Crystal record: RuCrCN (P63mc)

RuCrCN was built from RuMoCN (P63mc; itself made from MoN by substitution) by replacing Mo by Cr.

How was it computed?
r2SCAN: meta-GGA DFT (VASP), gave the structure
PBEsol: plane-wave DFT (VASP), relaxed for itself
SevenNet-l3i5: machine-learned potential, relaxed for itself

Computing times, on virtual CPUs of a shared AMD EPYC server
Method | k-points | One run
r2SCAN (VASP) | 14×14×3 | 4.4 min on 1 CPU
PBEsol (VASP) | 14×14×3 | 1.8 min on 1 CPU
revTPSS (VASP) | 14×14×3 | 5 min on 1 CPU
SevenNet-l3i5 | n/a | under 1 s on 1 CPU
One run is the wall time to compute the 8-atom cell from scratch, at fixed geometry with those k-points, plus any analysis of its bands, orbitals and charges, which differs between methods.

A machine-learned potential finds that this structure, once disturbed, distorts and gains at least 139 meV per atom. The properties listed below are for a state with no moment on Cr. The formation energy's elemental references include diamond-cubic C. The density of states is a broadened average over interpolated bands, and can be 20% or more from the value at the Fermi level itself.

What does the calculation predict?
Formation energy (eV/atom): r2SCAN gives 0.187, PBEsol gives 0.061, SevenNet-l3i5 gives 0.149
Volume per atom (Å³): r2SCAN gives 9.18, PBEsol gives 8.92, SevenNet-l3i5 gives 9.67
Density of states at E_F (states/eV per atom): r2SCAN gives 0.68, PBEsol gives 0.67

It has no band gap in r2SCAN, and the states at the Fermi level are mainly Cr d and Ru d.

What is known of its stability?
At 0 K, SevenNet-l3i5 finds it unstable, with imaginary vibration at the zone centre (down to 77i cm⁻¹). In r2SCAN it is unstable against its elements.

Where are the atoms?
data_RuCrCN
_symmetry_space_group_name_H-M 'P63mc'
_symmetry_Int_Tables_number 186
_cell_length_a 2.8
_cell_length_b 2.8
_cell_length_c 10.814
_cell_angle_alpha 90
_cell_angle_beta 90
_cell_angle_gamma 120
loop_
_atom_site_label
_atom_site_fract_x
_atom_site_fract_y
_atom_site_fract_z
C1 0.3333 0.6667 0.1224
N1 0.3333 0.6667 0.3957
Cr1 0 0 0.4926
Ru1 0 0 0.2393